Relaxed structures: Mg6Pd2Zn

In Mg6Pd2Zn, one Mg atom in 24 (next to 3 Mg, 3 Pd and 1 Zn) was replaced by Ag, Cd or Sn. All runs used one cell of 36 atoms, in which the atoms and the lattice relaxed.

Mg6Pd2Zn (P-3m1), relaxed in PBEsol:
{"group": "P-3m1", "cell": {"a": 4.609, "c": 8.608}, "sites": [["Mg", "2c", 0, 0, 0.3055], ["Mg", "2d", "1/3", "2/3", 0.5618], ["Mg", "2d", "1/3", "2/3", 0.905], ["Pd", "2d", "1/3", "2/3", 0.2433], ["Zn", "1a", 0, 0, 0]]}

Mg6Pd2Zn (P-3m1), relaxed in HISS:
{"group": "P-3m1", "cell": {"a": 4.644, "c": 8.691}, "sites": [["Mg", "2c", 0, 0, 0.3064], ["Mg", "2d", "1/3", "2/3", 0.5597], ["Mg", "2d", "1/3", "2/3", 0.9037], ["Pd", "2d", "1/3", "2/3", 0.2425], ["Zn", "1a", 0, 0, 0]]}

Mg6Pd2Zn (P-3m1), relaxed in HSE06:
{"group": "P-3m1", "cell": {"a": 4.642, "c": 8.696}, "sites": [["Mg", "2c", 0, 0, 0.3062], ["Mg", "2d", "1/3", "2/3", 0.5605], ["Mg", "2d", "1/3", "2/3", 0.9036], ["Pd", "2d", "1/3", "2/3", 0.2439], ["Zn", "1a", 0, 0, 0]]}

Ag substituting for Mg (next to 3 Mg, 3 Pd and 1 Zn) in Mg6Pd2Zn (P-3m1), 1 in 24, relaxed in r2SCAN (doubtful: the cell, or its vacuum, may be too small for this result):
{"group": "P3m1", "cell": {"a": 9.23, "c": 8.629}, "sites": [["Ag", "1a", 0, 0, 0.5958], ["Mg", "1a", 0, 0, 0.241], ["Mg", "1b", "1/3", "2/3", 0.5464], ["Mg", "1b", "1/3", "2/3", 0.9007], ["Mg", "1c", "2/3", "1/3", 0.1098], ["Mg", "1c", "2/3", "1/3", 0.4488], ["Mg", "3d", 0.006, 0.503, 0.3228], ["Mg", "3d", 0.0076, 0.5038, 0.7092], ["Mg", "3d", 0.1551, 0.3103, 0.4343], ["Mg", "3d", 0.1668, 0.3336, 0.09], ["Mg", "3d", 0.3369, 0.1685, 0.5803], ["Mg", "3d", 0.3416, 0.1708, 0.9202], ["Pd", "1b", "1/3", "2/3", 0.2294], ["Pd", "1c", "2/3", "1/3", 0.7661], ["Pd", "3d", 0.159, 0.318, 0.7595], ["Pd", "3d", 0.3415, 0.1708, 0.2544], ["Zn", "1a", 0, 0, 0.893], ["Zn", "3d", 0.0011, 0.5005, 0.019]]}

Ag substituting for Mg (next to 3 Mg, 3 Pd and 1 Zn) in Mg6Pd2Zn (P-3m1), 1 in 24, relaxed in PBEsol (doubtful: the cell, or its vacuum, may be too small for this result):
{"group": "P3m1", "cell": {"a": 9.192, "c": 8.609}, "sites": [["Ag", "1a", 0, 0, 0.5933], ["Mg", "1a", 0, 0, 0.2389], ["Mg", "1b", "1/3", "2/3", 0.5465], ["Mg", "1b", "1/3", "2/3", 0.9011], ["Mg", "1c", "2/3", "1/3", 0.1085], ["Mg", "1c", "2/3", "1/3", 0.446], ["Mg", "3d", 0.0068, 0.5034, 0.3248], ["Mg", "3d", 0.0082, 0.5041, 0.7121], ["Mg", "3d", 0.1542, 0.3084, 0.4332], ["Mg", "3d", 0.1664, 0.3328, 0.0892], ["Mg", "3d", 0.3379, 0.1689, 0.581], ["Mg", "3d", 0.3418, 0.1709, 0.92], ["Pd", "1b", "1/3", "2/3", 0.2282], ["Pd", "1c", "2/3", "1/3", 0.7634], ["Pd", "3d", 0.1579, 0.3158, 0.7584], ["Pd", "3d", 0.3422, 0.1711, 0.2538], ["Zn", "1a", 0, 0, 0.89], ["Zn", "3d", 0.0014, 0.5007, 0.0223]]}

Ag substituting for Mg (next to 3 Mg, 3 Pd and 1 Zn) in Mg6Pd2Zn (P-3m1), 1 in 24, relaxed in HSE06 (doubtful: the cell, or its vacuum, may be too small for this result):
{"group": "P3m1", "cell": {"a": 9.269, "c": 8.682}, "sites": [["Ag", "1a", 0, 0, 0.4038], ["Mg", "1a", 0, 0, 0.7557], ["Mg", "1b", "1/3", "2/3", 0.551], ["Mg", "1b", "1/3", "2/3", 0.8892], ["Mg", "1c", "2/3", "1/3", 0.0996], ["Mg", "1c", "2/3", "1/3", 0.454], ["Mg", "3d", 0.1683, 0.3367, 0.42], ["Mg", "3d", 0.1711, 0.3422, 0.0809], ["Mg", "3d", 0.3116, 0.1558, 0.5646], ["Mg", "3d", 0.3321, 0.1661, 0.909], ["Mg", "3d", 0.5029, 0.0057, 0.678], ["Mg", "3d", 0.5038, 0.0076, 0.2922], ["Pd", "1b", "1/3", "2/3", 0.2354], ["Pd", "1c", "2/3", "1/3", 0.7701], ["Pd", "3d", 0.1706, 0.3413, 0.7447], ["Pd", "3d", 0.3196, 0.1598, 0.2399], ["Zn", "1a", 0, 0, 0.1068], ["Zn", "3d", 0.5009, 0.0019, 0.9822]]}

Cd substituting for Mg (next to 3 Mg, 3 Pd and 1 Zn) in Mg6Pd2Zn (P-3m1), 1 in 24, relaxed in r2SCAN:
36
Lattice="0 -0.0151 -8.6252 -4.6309 -8.0079 -0.014 -4.6309 8.0079 0.014" pbc="T T T"
Zn -4.641 -0.04 -8.583
Zn -6.95 -4.008 -8.493
Zn -2.333 -4.008 -8.493
Mg -4.641 -5.379 -7.816
Mg -6.976 -1.331 -7.796
Mg -2.306 -1.331 -7.796
Mg -4.641 2.643 -7.816
Pd -4.641 -2.694 -6.603
Pd -6.88 1.391 -6.508
Pd -2.403 1.391 -6.508
Pd -4.641 5.212 -6.529
Cd -0.01 -0.027 -6.121
Mg -6.921 -3.978 -5.878
Mg -2.361 -3.979 -5.878
Mg -4.641 -0.055 -5.949
Mg -4.641 -5.467 -4.853
Mg -4.641 2.644 -4.927
Mg -7.036 -1.265 -4.807
Mg -2.246 -1.265 -4.807
Mg -4.641 -2.701 -3.867
Mg -4.641 5.233 -3.758
Mg -6.886 1.401 -3.736
Mg -2.396 1.401 -3.736
Mg -0.01 -0.01 -2.817
Mg -4.641 -0.047 -2.611
Mg -6.927 -3.972 -2.541
Mg -2.355 -3.972 -2.541
Pd -4.641 -5.4 -2.107
Pd -7.003 -1.29 -2.065
Pd -2.279 -1.29 -2.065
Pd -4.641 2.659 -2.149
Mg -4.641 -2.677 -0.83
Mg -6.934 1.355 -0.805
Mg -2.349 1.355 -0.805
Mg -4.641 5.31 -0.803
Zn -0.01 -0.001 -0.207

Cd substituting for Mg (next to 3 Mg, 3 Pd and 1 Zn) in Mg6Pd2Zn (P-3m1), 1 in 24, relaxed in PBEsol:
36
Lattice="0 -0.0223 -8.6259 -4.6119 -7.9684 -0.0207 -4.6119 7.9684 0.0207" pbc="T T T"
Zn -4.622 -0.06 -8.507
Zn -6.913 -3.994 -8.421
Zn -2.331 -3.994 -8.421
Mg -4.622 -5.381 -7.843
Mg -6.967 -1.322 -7.815
Mg -2.277 -1.322 -7.815
Mg -4.622 2.621 -7.815
Pd -4.622 -2.688 -6.645
Pd -6.837 1.388 -6.481
Pd -2.407 1.388 -6.481
Pd -4.622 5.164 -6.492
Cd -0.01 -0.029 -6.308
Mg -4.622 -0.083 -5.898
Mg -6.874 -3.952 -5.83
Mg -2.37 -3.952 -5.83
Mg -4.622 2.627 -4.965
Mg -4.622 -5.508 -4.888
Mg -7.067 -1.23 -4.836
Mg -2.177 -1.23 -4.836
Mg -4.622 -2.69 -3.9
Mg -6.821 1.413 -3.697
Mg -2.423 1.413 -3.697
Mg -4.622 5.157 -3.711
Mg -0.01 -0.012 -2.969
Mg -6.876 -3.942 -2.477
Mg -2.368 -3.942 -2.477
Mg -4.622 -0.074 -2.543
Pd -4.622 2.647 -2.176
Pd -4.622 -5.431 -2.123
Pd -7.026 -1.257 -2.077
Pd -2.218 -1.257 -2.077
Mg -4.622 -2.664 -0.831
Mg -6.882 1.36 -0.784
Mg -2.362 1.36 -0.784
Mg -4.622 5.258 -0.776
Zn -0.01 0.002 -0.407

Cd substituting for Mg (next to 3 Mg, 3 Pd and 1 Zn) in Mg6Pd2Zn (P-3m1), 1 in 24, relaxed in HSE06:
36
Lattice="0 -0.0331 -8.6911 -4.6542 -8.0301 -0.0307 -4.6542 8.0301 0.0307" pbc="T T T"
Zn -4.664 -0.071 -8.678
Zn -2.34 -4.037 -8.536
Zn -2.334 3.993 -8.505
Mg -4.664 -5.421 -7.885
Mg -4.664 2.62 -7.863
Mg -7.016 -1.346 -7.846
Mg -2.313 -1.346 -7.846
Pd -4.664 -2.726 -6.66
Pd -4.664 5.191 -6.576
Pd -6.914 1.392 -6.538
Pd -2.415 1.392 -6.538
Cd -4.664 7.977 -6.156
Mg -4.664 -0.075 -6.018
Mg -6.956 -3.993 -5.908
Mg -2.373 -3.993 -5.908
Mg -4.664 2.627 -4.967
Mg -4.664 -5.506 -4.915
Mg -7.064 -1.261 -4.83
Mg -2.265 -1.261 -4.83
Mg -4.664 -2.737 -3.912
Mg -6.924 1.416 -3.754
Mg -2.405 1.416 -3.754
Mg -4.664 5.227 -3.794
Mg -0.01 -0.022 -2.86
Mg -4.664 -0.058 -2.657
Mg -6.965 -3.977 -2.548
Mg -2.364 -3.977 -2.548
Pd -4.664 -5.423 -2.157
Pd -4.664 2.658 -2.177
Pd -7.039 -1.284 -2.078
Pd -2.29 -1.284 -2.078
Mg -4.664 -2.695 -0.847
Mg -6.966 1.364 -0.814
Mg -2.363 1.364 -0.814
Mg -4.664 5.317 -0.809
Zn -0.01 -0.004 -0.239

Sn substituting for Mg (next to 3 Mg, 3 Pd and 1 Zn) in Mg6Pd2Zn (P-3m1), 1 in 24, relaxed in r2SCAN:
{"group": "P3m1", "cell": {"a": 9.253, "c": 8.67}, "sites": [["Mg", "1a", 0, 0, 0.3394], ["Mg", "1b", "1/3", "2/3", 0.57], ["Mg", "1b", "1/3", "2/3", 0.9018], ["Mg", "1c", "2/3", "1/3", 0.097], ["Mg", "1c", "2/3", "1/3", 0.4486], ["Mg", "3d", 0.1699, 0.3397, 0.0932], ["Mg", "3d", 0.1739, 0.3477, 0.4317], ["Mg", "3d", 0.3212, 0.1606, 0.559], ["Mg", "3d", 0.3335, 0.1668, 0.9079], ["Mg", "3d", 0.5025, 0.0051, 0.6854], ["Mg", "3d", 0.5034, 0.0068, 0.2955], ["Pd", "1b", "1/3", "2/3", 0.2479], ["Pd", "1c", "2/3", "1/3", 0.7637], ["Pd", "3d", 0.1707, 0.3414, 0.7505], ["Pd", "3d", 0.3205, 0.1602, 0.2419], ["Sn", "1a", 0, 0, 0.7269], ["Zn", "1a", 0, 0, 0.0443], ["Zn", "3d", 0.5003, 0.0006, 0.9882]]}

Sn substituting for Mg (next to 3 Mg, 3 Pd and 1 Zn) in Mg6Pd2Zn (P-3m1), 1 in 24, relaxed in PBEsol:
{"group": "P3m1", "cell": {"a": 9.218, "c": 8.652}, "sites": [["Mg", "1a", 0, 0, 0.3506], ["Mg", "1b", "1/3", "2/3", 0.573], ["Mg", "1b", "1/3", "2/3", 0.9023], ["Mg", "1c", "2/3", "1/3", 0.0965], ["Mg", "1c", "2/3", "1/3", 0.4501], ["Mg", "3d", 0.1706, 0.3413, 0.0915], ["Mg", "3d", 0.1753, 0.3506, 0.4292], ["Mg", "3d", 0.3173, 0.1587, 0.561], ["Mg", "3d", 0.3329, 0.1665, 0.9097], ["Mg", "3d", 0.5033, 0.0065, 0.6818], ["Mg", "3d", 0.5043, 0.0086, 0.2905], ["Pd", "1b", "1/3", "2/3", 0.2506], ["Pd", "1c", "2/3", "1/3", 0.7662], ["Pd", "3d", 0.1712, 0.3423, 0.7497], ["Pd", "3d", 0.3162, 0.1581, 0.2426], ["Sn", "1a", 0, 0, 0.7382], ["Zn", "1a", 0, 0, 0.0569], ["Zn", "3d", 0.5004, 0.0009, 0.9827]]}

Sn substituting for Mg (next to 3 Mg, 3 Pd and 1 Zn) in Mg6Pd2Zn (P-3m1), 1 in 24, relaxed in HISS:
{"group": "P3m1", "cell": {"a": 9.29, "c": 8.712}, "sites": [["Mg", "1a", 0, 0, 0.3342], ["Mg", "1b", "1/3", "2/3", 0.5672], ["Mg", "1b", "1/3", "2/3", 0.8999], ["Mg", "1c", "2/3", "1/3", 0.0981], ["Mg", "1c", "2/3", "1/3", 0.4499], ["Mg", "3d", 0.1696, 0.3392, 0.0948], ["Mg", "3d", 0.1729, 0.3459, 0.4337], ["Mg", "3d", 0.3221, 0.161, 0.5576], ["Mg", "3d", 0.333, 0.1665, 0.9065], ["Mg", "3d", 0.5022, 0.0044, 0.6868], ["Mg", "3d", 0.5029, 0.0059, 0.2985], ["Pd", "1b", "1/3", "2/3", 0.2456], ["Pd", "1c", "2/3", "1/3", 0.7636], ["Pd", "3d", 0.1697, 0.3395, 0.7509], ["Pd", "3d", 0.3219, 0.161, 0.2412], ["Sn", "1a", 0, 0, 0.7219], ["Zn", "1a", 0, 0, 0.0374], ["Zn", "3d", 0.5002, 0.0005, 0.9908]]}

Sn substituting for Mg (next to 3 Mg, 3 Pd and 1 Zn) in Mg6Pd2Zn (P-3m1), 1 in 24, relaxed in HSE06:
{"group": "P3m1", "cell": {"a": 9.288, "c": 8.721}, "sites": [["Mg", "1a", 0, 0, 0.661], ["Mg", "1b", "1/3", "2/3", 0.5503], ["Mg", "1b", "1/3", "2/3", 0.902], ["Mg", "1c", "2/3", "1/3", 0.0998], ["Mg", "1c", "2/3", "1/3", 0.4305], ["Mg", "3d", 0.0051, 0.5026, 0.3147], ["Mg", "3d", 0.0067, 0.5033, 0.7035], ["Mg", "3d", 0.1605, 0.321, 0.4419], ["Mg", "3d", 0.1663, 0.3327, 0.0931], ["Mg", "3d", 0.3401, 0.17, 0.9054], ["Mg", "3d", 0.3475, 0.1738, 0.5675], ["Pd", "1b", "1/3", "2/3", 0.2366], ["Pd", "1c", "2/3", "1/3", 0.7513], ["Pd", "3d", 0.1603, 0.3206, 0.7578], ["Pd", "3d", 0.3409, 0.1704, 0.2503], ["Sn", "1a", 0, 0, 0.2743], ["Zn", "1a", 0, 0, 0.957], ["Zn", "3d", 0.0007, 0.5003, 0.0115]]}
